Computed properties of BiSb3O9 (Cmcm)

BiSb3O9 was modelled from LaSb3O9 (P21/m) by replacing La by Bi.

Structure relaxed by PBEsol in a DFT program. Also run on that structure: r2SCAN. Relaxed separately: the machine-learned potential MACE-MPA-0.

Computing times, on virtual CPUs of a shared Intel Xeon (Granite Rapids) server
Method | k-points | One run
PBEsol | 7×7×3 | 82 s on 4 CPUs
r2SCAN | 7×7×3 | 1.8 min on 2 CPUs
MACE-MPA-0 | n/a | under 1 s on 1 CPU
One run is the wall time to compute the 26-atom cell from scratch, at fixed geometry with those k-points, plus any analysis of its bands, orbitals and charges, which differs between methods.

Spin-orbit coupling is left out of the properties listed below, though the crystal holds Bi.

data_BiSb3O9
_symmetry_space_group_name_H-M 'Cmcm'
_symmetry_Int_Tables_number 63
_cell_length_a 6.618
_cell_length_b 8.883
_cell_length_c 11.657
_cell_angle_alpha 90
_cell_angle_beta 90
_cell_angle_gamma 90
loop_
_atom_site_label
_atom_site_fract_x
_atom_site_fract_y
_atom_site_fract_z
O1 0.3064 0.3865 0.1026
O2 0 0.605 0.0752
O3 0 0.4416 0.25
O4 0 0.162 0.1169
Sb1 0 0.3774 0.0927
Sb2 0 0 0
Bi1 0 0.2378 0.75

Bi has 7 O at 2.41 to 2.85 Å; Sb has 6 O at 1.92 to 2.03 Å.

At 0 K, MACE-MPA-0 finds no imaginary vibration at the zone centre.

Band gap (eV): PBEsol gives 2.31, r2SCAN gives 2.98
Formation energy (eV/atom): PBEsol gives −1.365, MACE-MPA-0 gives −1.510
Volume per atom (Å³): PBEsol gives 13.18, MACE-MPA-0 gives 13.54
Bulk modulus (GPa): MACE-MPA-0 gives 105
Harmonic-mean electron mass (m_e): PBEsol gives 1.196, r2SCAN gives 1.579
Harmonic-mean hole mass (m_e): PBEsol gives 1.67, r2SCAN gives 1.83

In PBEsol the gap is direct; the valence edge is mainly O p; the conduction edge is mainly Sb s and O p.